Relaxed structures: W3Mo5N8

Biaxial strain was applied to W3Mo5N8 in the (001) plane. Positive strain is tensile. Indices refer to the conventional cell of the ordered crystal (Cm). On the hexagonal axes of the simpler crystal in which Mo and W aren't told apart, (001) is of the type {0001}. The atoms and the rest of the lattice relaxed, so that the only stress is the imposed one.

W3Mo5N8 (Cm), relaxed in PBEsol (VASP):
{"group": "Cm", "cell": {"a": 9.852, "b": 5.675, "c": 5.668, "beta": 90.03}, "sites": [["Mo", "2a", 0.0052, 0, 0.4877], ["Mo", "4b", 0.2435, 0.2618, 0.4921], ["Mo", "4b", 0.256, 0.2391, 0.9921], ["N", "2a", 0.1647, 0.5, 0.2236], ["N", "2a", 0.1658, 0, 0.2405], ["N", "2a", 0.3345, 0.5, 0.7414], ["N", "2a", 0.335, 0, 0.7226], ["N", "4b", 0.0821, 0.2513, 0.7503], ["N", "4b", 0.4181, 0.2487, 0.2494], ["W", "2a", 0.0088, 0.5, 0.4911], ["W", "2a", 0.4912, 0, 0.9911], ["W", "2a", 0.4953, 0.5, 0.9881]]}

W3Mo5N8 (Cm), -2% biaxial strain in the (001) plane, relaxed in PBEsol (VASP):
{"group": "Cm", "cell": {"a": 9.653, "b": 5.562, "c": 5.738, "beta": 90.02}, "sites": [["Mo", "2a", 0.0031, 0, 0.4876], ["Mo", "4b", 0.2462, 0.2574, 0.4923], ["Mo", "4b", 0.2533, 0.2435, 0.9923], ["N", "2a", 0.1649, 0.5, 0.2298], ["N", "2a", 0.1661, 0, 0.2412], ["N", "2a", 0.3343, 0.5, 0.7418], ["N", "2a", 0.3348, 0, 0.7287], ["N", "4b", 0.0824, 0.2513, 0.7467], ["N", "4b", 0.4176, 0.2489, 0.2462], ["W", "2a", 0.0051, 0.5, 0.4911], ["W", "2a", 0.495, 0, 0.9911], ["W", "2a", 0.4975, 0.5, 0.9879]]}

W3Mo5N8 (Cm), -2% biaxial strain in the (001) plane, relaxed in r2SCAN (VASP):
{"group": "Cm", "cell": {"a": 9.844, "b": 5.611, "c": 5.736, "beta": 90.02}, "sites": [["Mo", "2a", 0.0095, 0, 0.49], ["Mo", "4b", 0.2408, 0.2626, 0.4911], ["Mo", "4b", 0.2587, 0.2385, 0.9911], ["N", "2a", 0.1636, 0.5, 0.2195], ["N", "2a", 0.165, 0, 0.236], ["N", "2a", 0.3351, 0.5, 0.737], ["N", "2a", 0.336, 0, 0.7185], ["N", "4b", 0.0829, 0.2516, 0.7547], ["N", "4b", 0.4176, 0.2482, 0.2535], ["W", "2a", 0.0101, 0.5, 0.491], ["W", "2a", 0.4899, 0, 0.991], ["W", "2a", 0.4907, 0.5, 0.99]]}

W3Mo5N8 (Cm), -1% biaxial strain in the (001) plane, relaxed in PBEsol (VASP):
{"group": "Cm", "cell": {"a": 9.751, "b": 5.619, "c": 5.704, "beta": 90.03}, "sites": [["Mo", "2a", 0.004, 0, 0.4873], ["Mo", "4b", 0.2449, 0.2602, 0.4924], ["Mo", "4b", 0.2546, 0.2408, 0.9923], ["N", "2a", 0.1648, 0.5, 0.226], ["N", "2a", 0.166, 0, 0.2414], ["N", "2a", 0.3344, 0.5, 0.7422], ["N", "2a", 0.3349, 0, 0.7251], ["N", "4b", 0.0823, 0.2514, 0.7486], ["N", "4b", 0.4178, 0.2488, 0.2478], ["W", "2a", 0.0071, 0.5, 0.491], ["W", "2a", 0.493, 0, 0.9911], ["W", "2a", 0.4967, 0.5, 0.9877]]}

W3Mo5N8 (Cm), -1% biaxial strain in the (001) plane, relaxed in r2SCAN (VASP):
{"group": "Cm", "cell": {"a": 9.944, "b": 5.669, "c": 5.693, "beta": 90.03}, "sites": [["Mo", "2a", 0.013, 0, 0.5076], ["Mo", "4b", 0.2384, 0.2619, 0.5103], ["Mo", "4b", 0.2614, 0.2405, 0.0104], ["N", "2a", 0.1632, 0.5, 0.7816], ["N", "2a", 0.1651, 0, 0.7689], ["N", "2a", 0.3353, 0.5, 0.268], ["N", "2a", 0.3359, 0, 0.2824], ["N", "4b", 0.0828, 0.2517, 0.242], ["N", "4b", 0.418, 0.2483, 0.744], ["W", "2a", 0.0115, 0.5, 0.5082], ["W", "2a", 0.487, 0.5, 0.0078], ["W", "2a", 0.4878, 0, 0.0083]]}

W3Mo5N8 (Cm), +1% biaxial strain in the (001) plane, relaxed in PBEsol (VASP):
{"group": "Cm", "cell": {"a": 9.948, "b": 5.732, "c": 5.627, "beta": 90.0}, "sites": [["Mo", "2a", 0.0092, 0, 0.4893], ["Mo", "4b", 0.2411, 0.2616, 0.4914], ["Mo", "4b", 0.2586, 0.2398, 0.9914], ["N", "2a", 0.1644, 0.5, 0.2221], ["N", "2a", 0.1658, 0, 0.2358], ["N", "2a", 0.3345, 0.5, 0.7367], ["N", "2a", 0.335, 0, 0.7211], ["N", "4b", 0.0819, 0.2513, 0.7534], ["N", "4b", 0.4185, 0.2487, 0.2521], ["W", "2a", 0.0101, 0.5, 0.4915], ["W", "2a", 0.4896, 0, 0.9913], ["W", "2a", 0.4912, 0.5, 0.9896]]}

W3Mo5N8 (Cm), +1% biaxial strain in the (001) plane, relaxed in r2SCAN (VASP):
{"group": "Cm", "cell": {"a": 10.145, "b": 5.783, "c": 5.619, "beta": 90.02}, "sites": [["Mo", "2a", 0.0152, 0, 0.5064], ["Mo", "4b", 0.2358, 0.2644, 0.5113], ["Mo", "4b", 0.2638, 0.2371, 0.0115], ["N", "2a", 0.163, 0.5, 0.7843], ["N", "2a", 0.1646, 0, 0.7701], ["N", "2a", 0.3354, 0.5, 0.269], ["N", "2a", 0.3366, 0, 0.2855], ["N", "4b", 0.0826, 0.2516, 0.2396], ["N", "4b", 0.4184, 0.248, 0.7423], ["W", "2a", 0.014, 0.5, 0.5071], ["W", "2a", 0.4841, 0.5, 0.0066], ["W", "2a", 0.4858, 0, 0.0076]]}

W3Mo5N8 (Cm), +2% biaxial strain in the (001) plane, relaxed in PBEsol (VASP):
{"group": "Cm", "cell": {"a": 10.047, "b": 5.789, "c": 5.589, "beta": 90.0}, "sites": [["Mo", "2a", 0.0111, 0, 0.5096], ["Mo", "4b", 0.2395, 0.2624, 0.5093], ["Mo", "4b", 0.2602, 0.239, 0.0094], ["N", "2a", 0.1642, 0.5, 0.7796], ["N", "2a", 0.1657, 0, 0.766], ["N", "2a", 0.3346, 0.5, 0.265], ["N", "2a", 0.3352, 0, 0.2806], ["N", "4b", 0.0818, 0.2512, 0.2447], ["N", "4b", 0.4188, 0.2486, 0.7464], ["W", "2a", 0.0114, 0.5, 0.508], ["W", "2a", 0.4883, 0, 0.0083], ["W", "2a", 0.489, 0.5, 0.0094]]}

W3Mo5N8 (Cm), +2% biaxial strain in the (001) plane, relaxed in r2SCAN (VASP):
{"group": "Cm", "cell": {"a": 10.246, "b": 5.84, "c": 5.583, "beta": 90.0}, "sites": [["Mo", "2a", 0.0163, 0, 0.5059], ["Mo", "4b", 0.2346, 0.2656, 0.5115], ["Mo", "4b", 0.265, 0.2355, 0.0118], ["N", "2a", 0.1629, 0.5, 0.7853], ["N", "2a", 0.1644, 0, 0.7707], ["N", "2a", 0.3354, 0.5, 0.2695], ["N", "2a", 0.3369, 0, 0.2867], ["N", "4b", 0.0824, 0.2516, 0.2387], ["N", "4b", 0.4186, 0.2479, 0.7417], ["W", "2a", 0.0151, 0.5, 0.5068], ["W", "2a", 0.4828, 0.5, 0.0061], ["W", "2a", 0.4848, 0, 0.0074]]}

W3Mo5N8 (Cm), +2% biaxial strain in the (001) plane, other dimensions held, relaxed in PBEsol (VASP):
{"group": "Cm", "cell": {"a": 10.047, "b": 5.789, "c": 5.669, "beta": 90.03}, "sites": [["Mo", "2a", 0.0105, 0, 0.4891], ["Mo", "4b", 0.24, 0.2626, 0.4917], ["Mo", "4b", 0.2597, 0.2389, 0.9915], ["N", "2a", 0.1643, 0.5, 0.2217], ["N", "2a", 0.1658, 0, 0.235], ["N", "2a", 0.3344, 0.5, 0.7363], ["N", "2a", 0.3352, 0, 0.7207], ["N", "4b", 0.0816, 0.2513, 0.7541], ["N", "4b", 0.4189, 0.2485, 0.2523], ["W", "2a", 0.011, 0.5, 0.4915], ["W", "2a", 0.4887, 0, 0.9913], ["W", "2a", 0.4896, 0.5, 0.9894]]}

W3Mo5N8 (Cm), +2% biaxial strain in the (001) plane, other dimensions held, relaxed in r2SCAN (VASP):
{"group": "Cm", "cell": {"a": 10.246, "b": 5.84, "c": 5.656, "beta": 90.03}, "sites": [["Mo", "2a", 0.0161, 0, 0.5068], ["Mo", "4b", 0.2348, 0.2659, 0.5109], ["Mo", "4b", 0.2648, 0.2354, 0.0113], ["N", "2a", 0.1629, 0.5, 0.7839], ["N", "2a", 0.1646, 0, 0.7696], ["N", "2a", 0.3352, 0.5, 0.2684], ["N", "2a", 0.3369, 0, 0.2854], ["N", "4b", 0.0823, 0.2518, 0.2397], ["N", "4b", 0.4188, 0.2478, 0.743], ["W", "2a", 0.0148, 0.5, 0.5072], ["W", "2a", 0.483, 0.5, 0.007], ["W", "2a", 0.4851, 0, 0.0077]]}
